Relaxed structures: AlSeH

In AlSeH, a fraction x of the Se atoms was replaced by S. Every composition used one cell of 12 atoms with 4 of these sites, and the atoms and the lattice relaxed.

AlSeH (P1), relaxed in BEEF-vdW (VASP):
12
Lattice="-3.7967 0.0001 0.0224 -0.0013 6.5747 -0.0134 1.7688 3.2311 -11.2006" pbc="T T T"
Al -0.123 6.528 -8.657
Al -2.02 3.241 -8.639
Se -0.115 4.339 -7.495
Se -2.014 7.626 -7.49
H -1.599 3.44 -4.428
H 0.299 6.727 -4.446
H -2.26 3.159 -4.262
H -0.362 6.446 -4.28
Se -1.913 1.097 -1.198
Se -0.016 4.385 -1.216
Al -0.009 6.579 -0.062
Al -1.907 3.292 -0.045

AlSeH (P1), relaxed in optB88-vdW (CP2K):
12
Lattice="-3.7819 -0.0005 0.0167 -0.0001 6.5461 -0.0105 1.7501 3.2142 -10.5463" pbc="T T T"
Al -2.028 3.211 -8.07
Al -0.137 6.484 -8.084
Se -0.132 4.303 -6.917
Se -2.023 7.576 -6.914
H -1.592 3.419 -4.209
H 0.299 6.693 -4.222
H -2.245 3.197 -3.978
H -0.355 6.471 -3.992
Se -1.905 1.081 -1.27
Se -0.014 4.354 -1.284
Al -1.899 3.265 -0.11
Al -0.008 6.539 -0.124

Al4Se3SH4 (P1), relaxed in HSE06+D3(BJ) (our DFT code):
12
Lattice="-3.6606 0 0.0216 -0.0012 6.3349 -0.0199 1.7081 3.1263 -10.3045" pbc="T T T"
Al -1.937 3.126 -7.905
Al -0.105 6.315 -7.916
Se -0.1 4.194 -6.756
Se -1.928 7.364 -6.721
H -1.627 3.191 -4.051
H -0.232 5.881 -4.046
H 0.247 6.447 -3.968
H -2.24 3.551 -3.825
Se -1.836 1.056 -1.334
S -0.005 4.216 -1.189
Al -1.83 3.201 -0.173
Al 0 6.302 -0.198

Al4Se3SH4 (P1), relaxed in optB88-vdW (CP2K):
12
Lattice="-3.7325 -0.0002 0.0213 -0.0006 6.457 0.0048 1.7401 3.1456 -10.4577" pbc="T T T"
Al -1.989 3.135 -8.041
Al -0.121 6.378 -8.035
Se -0.116 4.214 -6.874
Se -1.98 7.449 -6.831
H -1.635 3.39 -4.056
H 0.265 6.477 -4.053
H -0.191 5.909 -4.037
H -2.27 3.704 -3.886
Se -1.883 1.076 -1.346
S -0.016 4.298 -1.158
Al -1.877 3.255 -0.153
Al -0.011 6.422 -0.173

Al2SeSH2 (P1), relaxed in BEEF-vdW (VASP):
12
Lattice="-3.6961 0.0001 0.0221 -0.0013 6.3958 -0.0254 1.7231 3.1627 -11.0374" pbc="T T T"
Al -1.96 3.211 -8.498
Al -0.111 6.357 -8.516
S -0.106 4.253 -7.51
Se -1.952 7.454 -7.305
H -1.588 3.294 -4.389
H -0.281 5.906 -4.308
H 0.251 6.416 -4.307
H -2.245 3.545 -4.169
Se -1.858 1.075 -1.271
S -0.009 4.271 -1.09
Al -1.851 3.237 -0.071
Al -0.004 6.382 -0.1

Al2SeSH2 (P1), relaxed in optB88-vdW (CP2K):
12
Lattice="-3.681 0.0003 0.0246 -0.0016 6.3652 -0.0251 1.7265 3.1492 -10.36" pbc="T T T"
Al -1.945 3.182 -7.905
Al -0.104 6.317 -7.915
S -0.098 4.219 -6.911
Se -1.936 7.41 -6.698
H -1.58 3.415 -4.083
H -2.228 3.724 -3.953
H -0.219 5.727 -4.039
H 0.217 6.311 -4.045
Se -1.856 1.058 -1.347
S -0.014 4.234 -1.158
Al -0.008 6.341 -0.171
Al -1.848 3.205 -0.132

Al4SeS3H4 (P1), relaxed in HSE06+D3(BJ) (our DFT code):
12
Lattice="-3.5704 -0.0001 0.0179 -0.0009 6.1766 -0.0172 1.6579 3.0461 -10.2534" pbc="T T T"
Al -1.9 3.048 -7.783
Al -0.113 6.146 -7.794
S -0.11 4.082 -6.765
S -1.893 7.174 -6.746
H -1.546 3.13 -4.09
H -0.265 5.758 -4.067
H 0.25 6.295 -4.026
H -2.185 3.433 -3.851
Se -1.791 1.026 -1.323
S -0.005 4.11 -1.16
Al -1.785 3.11 -0.109
Al -0.001 6.151 -0.131

AlSH (P1), relaxed in r2SCAN+D3(BJ) (our DFT code) (doubtful):
12
Lattice="-3.5573 -0.0004 0.0126 -0.0003 6.1583 -0.0102 1.6368 3.024 -10.395" pbc="T T T"
Al -1.915 3.024 -7.933
Al -0.137 6.104 -7.945
S -0.133 4.052 -6.894
S -1.912 7.131 -6.892
H -1.489 3.231 -4.174
H 0.289 6.311 -4.185
H -2.133 2.979 -3.902
H -0.355 6.058 -3.913
S -1.787 1.021 -1.179
S -0.009 4.1 -1.191
Al -1.783 3.076 -0.135
Al -0.005 6.155 -0.147

AlSH (P1), relaxed in LDA (VASP):
12
Lattice="-3.5165 -0.0007 -0.0015 0.0001 6.0865 -0.0002 1.5789 2.9728 -9.8553" pbc="T T T"
Al -1.939 2.966 -7.471
Al -0.18 6.01 -7.471
S -0.181 3.981 -6.397
S -1.939 7.024 -6.398
H -1.485 3.199 -4.032
H 0.273 6.243 -4.031
H -2.104 2.952 -3.64
H -0.346 5.996 -3.639
S -1.759 1.007 -1.263
S 0 4.051 -1.262
Al -1.758 3.037 -0.19
Al 0 6.08 -0.19

AlSH (P1), relaxed in HSE06+D3(BJ) (our DFT code):
12
Lattice="-3.5244 -0.0003 0.0108 -0.0006 6.1022 -0.0094 1.6168 2.9952 -10.2597" pbc="T T T"
Al -1.904 2.995 -7.822
Al -0.142 6.046 -7.832
S -0.138 4.013 -6.77
S -1.901 7.064 -6.77
H -1.472 3.212 -4.118
H 0.29 6.263 -4.128
H -2.116 2.941 -3.855
H -0.354 5.993 -3.865
S -1.77 1.012 -1.198
S -0.008 4.063 -1.208
Al -0.005 6.099 -0.153
Al -1.767 3.048 -0.143
